Relaxed structures: SnGe7Si2

Biaxial strain was applied to SnGe7Si2 in the (0001) plane. Positive strain is tensile. Indices refer to the conventional cell of the ordered crystal (R3m). The atoms and the rest of the lattice relaxed, so that the only stress is the imposed one.

SnGe7Si2 (R3m), relaxed in PBE (VASP):
{"group": "R3m", "cell": {"a": 4.089, "c": 50.204}, "sites": [["Ge", "3a", 0, 0, 0.0045], ["Ge", "3a", 0, 0, 0.054], ["Ge", "3a", 0, 0, 0.1974], ["Ge", "3a", 0, 0, 0.247], ["Ge", "3a", 0, 0, 0.4508], ["Ge", "3a", 0, 0, 0.5968], ["Ge", "3a", 0, 0, 0.8477], ["Si", "3a", 0, 0, 0.4024], ["Si", "3a", 0, 0, 0.7993], ["Sn", "3a", 0, 0, 0.6501]]}

SnGe7Si2 (R3m), +0.75% biaxial strain in the (0001) plane, relaxed in PBE (VASP):
{"group": "R3m", "cell": {"a": 4.12, "c": 50.052}, "sites": [["Ge", "3a", 0, 0, 0.0043], ["Ge", "3a", 0, 0, 0.054], ["Ge", "3a", 0, 0, 0.1973], ["Ge", "3a", 0, 0, 0.2472], ["Ge", "3a", 0, 0, 0.4509], ["Ge", "3a", 0, 0, 0.5967], ["Ge", "3a", 0, 0, 0.8478], ["Si", "3a", 0, 0, 0.4023], ["Si", "3a", 0, 0, 0.7993], ["Sn", "3a", 0, 0, 0.6502]]}

SnGe7Si2 (R3m), +1.5% biaxial strain in the (0001) plane, relaxed in PBE (VASP):
{"group": "R3m", "cell": {"a": 4.15, "c": 49.914}, "sites": [["Ge", "3a", 0, 0, 0.0042], ["Ge", "3a", 0, 0, 0.054], ["Ge", "3a", 0, 0, 0.1973], ["Ge", "3a", 0, 0, 0.2473], ["Ge", "3a", 0, 0, 0.451], ["Ge", "3a", 0, 0, 0.5966], ["Ge", "3a", 0, 0, 0.8479], ["Si", "3a", 0, 0, 0.4022], ["Si", "3a", 0, 0, 0.7992], ["Sn", "3a", 0, 0, 0.6504]]}

SnGe7Si2 (R3m), +2.25% biaxial strain in the (0001) plane, relaxed in PBE (VASP):
{"group": "R3m", "cell": {"a": 4.181, "c": 49.785}, "sites": [["Ge", "3a", 0, 0, 0.152], ["Ge", "3a", 0, 0, 0.4034], ["Ge", "3a", 0, 0, 0.549], ["Ge", "3a", 0, 0, 0.7526], ["Ge", "3a", 0, 0, 0.8028], ["Ge", "3a", 0, 0, 0.9459], ["Ge", "3a", 0, 0, 0.996], ["Si", "3a", 0, 0, 0.2008], ["Si", "3a", 0, 0, 0.5979], ["Sn", "3a", 0, 0, 0.3495]]}

SnGe7Si2 (R3m), +2.25% biaxial strain in the (0001) plane, other dimensions held, relaxed in PBE (VASP):
{"group": "R3m", "cell": {"a": 4.181, "c": 50.205}, "sites": [["Ge", "3a", 0, 0, 0.1521], ["Ge", "3a", 0, 0, 0.4033], ["Ge", "3a", 0, 0, 0.549], ["Ge", "3a", 0, 0, 0.7527], ["Ge", "3a", 0, 0, 0.8028], ["Ge", "3a", 0, 0, 0.946], ["Ge", "3a", 0, 0, 0.9959], ["Si", "3a", 0, 0, 0.2008], ["Si", "3a", 0, 0, 0.5978], ["Sn", "3a", 0, 0, 0.3496]]}
